Relaxed structures: InSnBi

Superlattices of InSnBi and TlSnBi were built with (10-10) interfaces. Each has n planes of In and then n of Tl, and n was varied. Each stands free: its atoms and lattice relaxed, so the two kinds of layer share one in-plane lattice. The two pure crystals are given unstrained, in the same structure.

InSnBi (P3m1), relaxed in PBEsol (our DFT code):
{"group": "P3m1", "cell": {"a": 3.412, "c": 8.27}, "sites": [["Bi", "1c", "2/3", "1/3", 0.6605], ["In", "1a", 0, 0, 0.9982], ["Sn", "1b", "1/3", "2/3", 0.3194]]}

InSnBi (P3m1), relaxed in r2SCAN (VASP):
{"group": "P3m1", "cell": {"a": 3.451, "c": 8.367}, "sites": [["Bi", "1c", "2/3", "1/3", 0.6619], ["In", "1a", 0, 0, 0.9987], ["Sn", "1b", "1/3", "2/3", 0.3175]]}

InSnBi (P3m1), relaxed in mBEEF (VASP):
{"group": "P3m1", "cell": {"a": 3.42, "c": 8.296}, "sites": [["Bi", "1c", "2/3", "1/3", 0.6616], ["In", "1a", 0, 0, 0.9979], ["Sn", "1b", "1/3", "2/3", 0.3187]]}

InSnBi (P3m1), relaxed in LDA (SIESTA):
{"group": "P3m1", "cell": {"a": 3.41, "c": 8.237}, "sites": [["Bi", "1c", "2/3", "1/3", 0.6632], ["In", "1a", 0, 0, 0.9989], ["Sn", "1b", "1/3", "2/3", 0.316]]}

TlInSn2Bi2 (Pm), 1 + 1 superlattice, relaxed in LDA (SIESTA):
{"group": "Pm", "cell": {"a": 5.975, "b": 3.371, "c": 8.38, "beta": 91.58}, "sites": [["Bi", "1a", 0.6641, 0, 0.6607], ["Bi", "1b", 0.1669, 0.5, 0.6537], ["In", "1b", 0.4992, 0.5, 0.9978], ["Sn", "1a", 0.3404, 0, 0.3197], ["Sn", "1b", 0.8289, 0.5, 0.3245], ["Tl", "1a", 0.0004, 0, 0.9999]]}

TlInSn2Bi2 (Pm), 2 + 2 superlattice, relaxed in PBEsol (our DFT code):
{"group": "Pm", "cell": {"a": 8.39, "b": 3.418, "c": 11.824, "beta": 90.8}, "sites": [["Bi", "1a", 0.3387, 0, 0.6657], ["Bi", "1a", 0.3498, 0, 0.1685], ["Bi", "1b", 0.3353, 0.5, 0.4189], ["Bi", "1b", 0.3473, 0.5, 0.9142], ["In", "1a", 0.9991, 0, 0.5044], ["In", "1b", 0.0015, 0.5, 0.7471], ["Sn", "1a", 0.674, 0, 0.3386], ["Sn", "1a", 0.6845, 0, 0.8289], ["Sn", "1b", 0.6724, 0.5, 0.0802], ["Sn", "1b", 0.6833, 0.5, 0.5832], ["Tl", "1a", 0.0049, 0, 0.9975], ["Tl", "1b", 0.9969, 0.5, 0.2527]]}

TlInSn2Bi2 (Pm), 2 + 2 superlattice, relaxed in mBEEF (VASP):
{"group": "Pm", "cell": {"a": 8.452, "b": 3.42, "c": 11.912, "beta": 91.2}, "sites": [["Bi", "1a", 0.344, 0, 0.6642], ["Bi", "1a", 0.3624, 0, 0.1717], ["Bi", "1b", 0.3303, 0.5, 0.42], ["Bi", "1b", 0.3492, 0.5, 0.9103], ["In", "1a", 0.0004, 0, 0.5046], ["In", "1b", 0.0001, 0.5, 0.7457], ["Sn", "1a", 0.6724, 0, 0.3447], ["Sn", "1a", 0.6837, 0, 0.8286], ["Sn", "1b", 0.6626, 0.5, 0.0775], ["Sn", "1b", 0.6826, 0.5, 0.5852], ["Tl", "1a", 0.0117, 0, 0.9963], ["Tl", "1b", 0.9881, 0.5, 0.2512]]}

TlInSn2Bi2 (Pm), 2 + 2 superlattice, relaxed in LDA (SIESTA):
{"group": "Pm", "cell": {"a": 8.365, "b": 3.41, "c": 11.828, "beta": 90.93}, "sites": [["Bi", "1a", 0.3369, 0, 0.6662], ["Bi", "1a", 0.3483, 0, 0.1688], ["Bi", "1b", 0.3325, 0.5, 0.4191], ["Bi", "1b", 0.3443, 0.5, 0.9146], ["In", "1a", 0.9985, 0, 0.5052], ["In", "1b", 0.0008, 0.5, 0.747], ["Sn", "1a", 0.6772, 0, 0.3382], ["Sn", "1a", 0.688, 0, 0.8285], ["Sn", "1b", 0.6745, 0.5, 0.0793], ["Sn", "1b", 0.6852, 0.5, 0.5822], ["Tl", "1a", 0.0049, 0, 0.9983], ["Tl", "1b", 0.9966, 0.5, 0.2527]]}

TlSnBi (P3m1), relaxed in r2SCAN (VASP):
{"group": "P3m1", "cell": {"a": 3.492, "c": 8.591}, "sites": [["Bi", "1c", "2/3", "1/3", 0.6456], ["Sn", "1b", "1/3", "2/3", 0.3339], ["Tl", "1a", 0, 0, 0.9986]]}

TlSnBi (P3m1), relaxed in mBEEF (VASP):
{"group": "P3m1", "cell": {"a": 3.462, "c": 8.516}, "sites": [["Bi", "1c", "2/3", "1/3", 0.6457], ["Sn", "1b", "1/3", "2/3", 0.3319], ["Tl", "1a", 0, 0, 0.0005]]}

TlSnBi (P3m1), relaxed in LDA (SIESTA):
{"group": "P3m1", "cell": {"a": 3.438, "c": 8.383}, "sites": [["Bi", "1c", "2/3", "1/3", 0.6529], ["Sn", "1b", "1/3", "2/3", 0.327], ["Tl", "1a", 0, 0, 0.9982]]}
